Relaxed structures: NbWS2Se2

Biaxial strain was applied to NbWS2Se2 in the (0001) plane. Positive strain is tensile. The atoms and the rest of the lattice relaxed, so that the only stress is the imposed one.

NbWS2Se2 (P3m1), -0.8% biaxial strain in the (0001) plane, relaxed in PBE+D3(BJ) (VASP):
{"group": "P3m1", "cell": {"a": 3.26, "c": 12.334}, "sites": [["Nb", "1a", 0, 0, 0.7433], ["S", "1a", 0, 0, 0.123], ["S", "1c", "2/3", "1/3", 0.617], ["Se", "1a", 0, 0, 0.3845], ["Se", "1c", "2/3", "1/3", 0.886], ["W", "1c", "2/3", "1/3", 0.2461]]}

NbWS2Se2 (P3m1), -1.6% biaxial strain in the (0001) plane, relaxed in PBE+D3(BJ) (VASP):
{"group": "P3m1", "cell": {"a": 3.233, "c": 12.364}, "sites": [["Nb", "1a", 0, 0, 0.7433], ["S", "1a", 0, 0, 0.1226], ["S", "1c", "2/3", "1/3", 0.6164], ["Se", "1a", 0, 0, 0.3851], ["Se", "1c", "2/3", "1/3", 0.8864], ["W", "1c", "2/3", "1/3", 0.2463]]}

NbWS2Se2 (P3m1), -2.4% biaxial strain in the (0001) plane, relaxed in PBE+D3(BJ) (VASP):
{"group": "P3m1", "cell": {"a": 3.207, "c": 12.396}, "sites": [["Nb", "1a", 0, 0, 0.7432], ["S", "1a", 0, 0, 0.1222], ["S", "1c", "2/3", "1/3", 0.6158], ["Se", "1a", 0, 0, 0.3856], ["Se", "1c", "2/3", "1/3", 0.8867], ["W", "1c", "2/3", "1/3", 0.2464]]}

NbWS2Se2 (P3m1), -2.4% biaxial strain in the (0001) plane, other dimensions held, relaxed in PBE+D3(BJ) (VASP):
{"group": "P3m1", "cell": {"a": 3.207, "c": 12.308}, "sites": [["Nb", "1a", 0, 0, 0.7433], ["S", "1a", 0, 0, 0.1213], ["S", "1c", "2/3", "1/3", 0.6151], ["Se", "1a", 0, 0, 0.3864], ["Se", "1c", "2/3", "1/3", 0.8876], ["W", "1c", "2/3", "1/3", 0.2462]]}
